Relaxed structures: Hf2ZrTiO8

In Hf2ZrTiO8, every Ti atom was replaced by Si, Ge or Nb. Each began in the structure of Hf2ZrTiO8, and the atoms and the lattice relaxed within its symmetry.

Hf2ZrTiO8 (Pmm2), unstable to distortion according to a learned potential, relaxed in LDA (VASP):
{"group": "Pmm2", "cell": {"a": 3.495, "b": 3.496, "c": 10.138}, "sites": [["Hf", "1a", 0, 0, 0.9991], ["Hf", "1d", 0.5, 0.5, 0.7462], ["O", "1b", 0, 0.5, 0.1008], ["O", "1b", 0, 0.5, 0.3557], ["O", "1b", 0, 0.5, 0.5918], ["O", "1b", 0, 0.5, 0.8479], ["O", "1c", 0.5, 0, 0.1497], ["O", "1c", 0.5, 0, 0.4103], ["O", "1c", 0.5, 0, 0.6465], ["O", "1c", 0.5, 0, 0.8973], ["Ti", "1a", 0, 0, 0.501], ["Zr", "1d", 0.5, 0.5, 0.2538]]}

Hf2ZrSiO8 (Pmm2), unstable to distortion according to a learned potential, relaxed in LDA (VASP):
{"group": "Pmm2", "cell": {"a": 3.432, "b": 3.443, "c": 10.342}, "sites": [["Hf", "1a", 0, 0, 0.9993], ["Hf", "1d", 0.5, 0.5, 0.747], ["O", "1b", 0, 0.5, 0.0974], ["O", "1b", 0, 0.5, 0.3502], ["O", "1b", 0, 0.5, 0.579], ["O", "1b", 0, 0.5, 0.845], ["O", "1c", 0.5, 0, 0.1522], ["O", "1c", 0.5, 0, 0.4235], ["O", "1c", 0.5, 0, 0.6516], ["O", "1c", 0.5, 0, 0.8999], ["Si", "1a", 0, 0, 0.5019], ["Zr", "1d", 0.5, 0.5, 0.2529]]}

Hf2ZrGeO8 (Pmm2), unstable to distortion according to a learned potential, relaxed in LDA (VASP):
{"group": "Pmm2", "cell": {"a": 3.476, "b": 3.484, "c": 10.345}, "sites": [["Ge", "1a", 0, 0, 0.5017], ["Hf", "1a", 0, 0, 0.9993], ["Hf", "1d", 0.5, 0.5, 0.7493], ["O", "1b", 0, 0.5, 0.0965], ["O", "1b", 0, 0.5, 0.3474], ["O", "1b", 0, 0.5, 0.5869], ["O", "1b", 0, 0.5, 0.8463], ["O", "1c", 0.5, 0, 0.151], ["O", "1c", 0.5, 0, 0.4156], ["O", "1c", 0.5, 0, 0.6544], ["O", "1c", 0.5, 0, 0.9011], ["Zr", "1d", 0.5, 0.5, 0.2506]]}

Hf2ZrNbO8 (Pmm2), relaxed in LDA (VASP):
{"group": "Pmm2", "cell": {"a": 3.532, "b": 3.532, "c": 10.072}, "sites": [["Hf", "1a", 0, 0, 0.0008], ["Hf", "1d", 0.5, 0.5, 0.2521], ["Nb", "1a", 0, 0, 0.4993], ["O", "1b", 0, 0.5, 0.1053], ["O", "1b", 0, 0.5, 0.3568], ["O", "1b", 0, 0.5, 0.5995], ["O", "1b", 0, 0.5, 0.8545], ["O", "1c", 0.5, 0, 0.1478], ["O", "1c", 0.5, 0, 0.3986], ["O", "1c", 0.5, 0, 0.6408], ["O", "1c", 0.5, 0, 0.8965], ["Zr", "1d", 0.5, 0.5, 0.7478]]}

Hf2ZrSiO8 (Pmm2), held on the lattice of Hf2ZrTiO8, relaxed in LDA (VASP):
{"group": "Pmm2", "cell": {"a": 3.495, "b": 3.496, "c": 10.139}, "sites": [["Hf", "1a", 0, 0, 0.9992], ["Hf", "1d", 0.5, 0.5, 0.747], ["O", "1b", 0, 0.5, 0.098], ["O", "1b", 0, 0.5, 0.3507], ["O", "1b", 0, 0.5, 0.5819], ["O", "1b", 0, 0.5, 0.8452], ["O", "1c", 0.5, 0, 0.152], ["O", "1c", 0.5, 0, 0.4203], ["O", "1c", 0.5, 0, 0.6512], ["O", "1c", 0.5, 0, 0.8999], ["Si", "1a", 0, 0, 0.5014], ["Zr", "1d", 0.5, 0.5, 0.2531]]}
